LiLaTe2O8 (I-4)

This crystal was derived from LiLaW2O8 (I-4) by replacing W by Te.

We optimised the atoms and lattice with plane-wave PBEsol in VASP, keeping the symmetry. We then ran the hybrid HSE06@PBE (GPAW) and mBJ (VASP) on the result. For comparison we relaxed it with the machine-learned potential SevenNet-0.

Computing times, on virtual CPUs of a shared server
Method | k-points | One run
PBEsol (VASP) | 6×6×6 | not given
mBJ (VASP) | 6×6×6 | not given
HSE06@PBE (GPAW) | 4×4×4 | 5.3 min on 6 CPUs
SevenNet-0 | n/a | under 1 s on 1 CPU
One run is the wall time to compute the 12-atom cell from scratch, at fixed geometry with those k-points, plus any analysis of its bands, orbitals and charges, which differs between methods.

Spin-orbit coupling is left out of the properties listed below, though the crystal holds Te.

The crystal is tetragonal (I-4). Its primitive cell in extended XYZ format, in Å:
12
Lattice="-2.6593 -2.6593 5.657 2.6593 2.6593 5.657 -2.6593 2.6593 -5.657" pbc="T T T"
Li 0 2.659 2.829
O -0.912 1.388 -1.844
O -1.747 1.271 3.813
O -1.288 0.878 6.649
O -1.371 1.781 0.991
O 0.878 1.288 4.666
O -3.538 1.371 -0.991
O 1.271 1.747 7.501
O -3.931 0.912 1.844
La 0 0 0
Te -2.659 0 2.829
Te 0 0 5.657

Li has 8 O at 2.44 to 2.45 Å; La has 8 O at 2.46 to 2.48 Å; Te has 4 O at 1.85 Å.

Property | Method and value
Band gap (eV) | PBEsol gives 2.12, HSE06@PBE gives 3.93, mBJ gives 4.30
Formation energy (eV/atom) | PBEsol gives −1.687
Volume per atom (Å³) | PBEsol gives 13.34, SevenNet-0 gives 14.04
Harmonic-mean electron mass (m_e) | PBEsol gives 0.466, mBJ gives 0.786

In PBEsol the gap is nearly direct; the valence edge is mainly O p; the conduction edge is mainly O p and Te s.

At 0 K, SevenNet-0 finds it unstable, with imaginary vibration at the zone centre (down to 149i cm⁻¹).